Relaxed structures: HfSnO4

In HfSnO4, one Hf atom in 4 was replaced by Ge, In or Er. All runs used one cell of 24 atoms, in which the atoms and the lattice relaxed.

Ge substituting for Hf in HfSnO4 (P-421m), 1 in 4, relaxed in PBEsol:
24
Lattice="4.7548 4.7548 0 4.7596 -4.7596 0 4.7572 -0.0024 -6.3519" pbc="T T T"
O 12.786 -0.899 -5.699
O 11 0.887 -5.699
Hf 9.516 -2.383 -5.59
Hf 9.513 2.374 -5.584
O 8.059 -0.927 -5.516
O 6.213 0.919 -5.516
O 8.591 -3.308 -3.956
O 5.688 -1.452 -3.982
O 10.44 -1.459 -3.956
Sn 11.893 -0.006 -4.029
O 8.584 1.445 -3.982
Sn 7.136 -0.004 -3.896
O 6.205 -3.828 -2.409
Sn 4.758 -2.381 -2.377
O 3.311 -0.934 -2.409
Sn 4.756 2.376 -2.362
O 8.032 -0.9 -2.251
O 6.239 0.893 -2.251
O 5.739 -1.4 -0.787
Hf 2.379 -0.001 -0.784
Ge 7.136 -0.004 -0.798
O 3.822 1.442 -0.802
O 8.533 1.393 -0.787
O 5.69 3.31 -0.802

In substituting for Hf in HfSnO4 (P-421m), 1 in 4, relaxed in PBEsol:
24
Lattice="4.8253 4.8253 0 4.8117 -4.8117 0 4.8185 0.0068 -6.4603" pbc="T T T"
Hf 9.634 -2.396 -5.67
Hf 9.64 2.423 -5.665
O 8.157 -0.919 -5.642
O 6.299 0.939 -5.642
O 11.09 0.973 -5.569
O 8.191 3.872 -5.569
O 8.686 -3.343 -4.047
O 5.759 -1.458 -4.039
O 10.581 -1.449 -4.047
Sn 7.228 0.01 -4.019
Sn 12.046 0.017 -4.032
O 8.696 1.478 -4.039
O 8.19 -0.952 -2.481
O 6.265 0.973 -2.481
O 6.282 -3.869 -2.417
Sn 4.815 -2.402 -2.43
O 3.348 -0.936 -2.417
Sn 4.822 2.416 -2.443
O 5.726 -1.491 -0.816
Hf 2.409 0.003 -0.805
In 7.228 0.01 -0.8
O 3.884 1.478 -0.82
O 8.729 1.511 -0.816
O 5.76 3.354 -0.82

Er substituting for Hf in HfSnO4 (P-421m), 1 in 4, spin-polarized, relaxed in PBEsol:
24
Lattice="4.8206 4.8206 0 4.81 -4.81 0 4.8153 0.0053 -6.4863" pbc="T T T"
Hf 9.628 -2.397 -5.665
O 8.154 -0.924 -5.676
O 6.291 0.939 -5.676
Hf 9.633 2.418 -5.683
O 11.088 0.964 -5.587
O 8.179 3.873 -5.587
O 8.682 -3.343 -4.06
O 5.758 -1.457 -4.062
O 10.574 -1.451 -4.06
Sn 7.223 0.008 -4.063
O 8.688 1.473 -4.062
Sn 12.038 0.013 -4.02
Sn 4.813 -2.402 -2.462
O 8.181 -0.95 -2.494
O 6.265 0.966 -2.494
Sn 4.818 2.413 -2.451
O 6.276 -3.866 -2.418
O 3.35 -0.939 -2.418
O 5.714 -1.501 -0.822
Hf 2.408 0.003 -0.805
Er 7.223 0.008 -0.801
O 3.886 1.481 -0.823
O 8.731 1.516 -0.822
O 5.749 3.344 -0.823
